Relaxed structures: ZrGe

The crystal structure of ZrGe was changed from Pnma to NiAs type, wurtzite or zinc blende. The composition was held, and the atoms and the lattice relaxed within each structure's symmetry.

ZrGe (Pnma), relaxed in SOGGA (VASP):
{"group": "Pnma", "cell": {"a": 7.002, "b": 3.883, "c": 5.352}, "sites": [["Ge", "4c", 0.0465, 0.25, 0.6518], ["Zr", "4c", 0.1774, 0.25, 0.1312]]}

ZrGe (P63/mmc), started as NiAs type, relaxed in r2SCAN (VASP):
{"group": "P6_3/mmc", "cell": {"a": 3.824, "c": 6.78}, "sites": [["Ge", "2c", "1/3", "2/3", 0.25], ["Zr", "2a", 0, 0, 0]]}

ZrGe (P63/mmc), started as NiAs type, relaxed in PBEsol (GPAW):
{"group": "P6_3/mmc", "cell": {"a": 3.753, "c": 6.806}, "sites": [["Ge", "2c", "1/3", "2/3", 0.25], ["Zr", "2a", 0, 0, 0]]}

ZrGe (P63/mmc), started as NiAs type, relaxed in SOGGA (VASP):
{"group": "P6_3/mmc", "cell": {"a": 3.737, "c": 6.814}, "sites": [["Ge", "2c", "1/3", "2/3", 0.25], ["Zr", "2a", 0, 0, 0]]}

ZrGe (P63/mmc), started as wurtzite, relaxed in r2SCAN (VASP):
{"group": "P6_3/mmc", "cell": {"a": 4.662, "c": 5.367}, "sites": [["Ge", "2c", "1/3", "2/3", 0.25], ["Zr", "2d", "1/3", "2/3", 0.75]]}

ZrGe (P63/mmc), started as wurtzite, relaxed in PBEsol (GPAW):
{"group": "P6_3/mmc", "cell": {"a": 4.616, "c": 5.32}, "sites": [["Ge", "2c", "1/3", "2/3", 0.25], ["Zr", "2d", "1/3", "2/3", 0.75]]}

ZrGe (P63/mmc), started as wurtzite, relaxed in SOGGA (VASP):
{"group": "P6_3/mmc", "cell": {"a": 4.607, "c": 5.309}, "sites": [["Ge", "2c", "1/3", "2/3", 0.25], ["Zr", "2d", "1/3", "2/3", 0.75]]}

ZrGe (F-43m), unstable to distortion according to a learned potential, relaxed in r2SCAN (VASP):
{"group": "F-43m", "cell": {"a": 6.121}, "sites": [["Ge", "4d", 0.25, 0.25, 0.75], ["Zr", "4a", 0, 0, 0]]}

ZrGe (F-43m), unstable to distortion according to a learned potential, relaxed in PBEsol (GPAW):
{"group": "F-43m", "cell": {"a": 6.053}, "sites": [["Ge", "4d", 0.25, 0.25, 0.75], ["Zr", "4a", 0, 0, 0]]}

ZrGe (F-43m), unstable to distortion according to a learned potential, relaxed in SOGGA (VASP):
{"group": "F-43m", "cell": {"a": 6.038}, "sites": [["Ge", "4d", 0.25, 0.25, 0.75], ["Zr", "4a", 0, 0, 0]]}
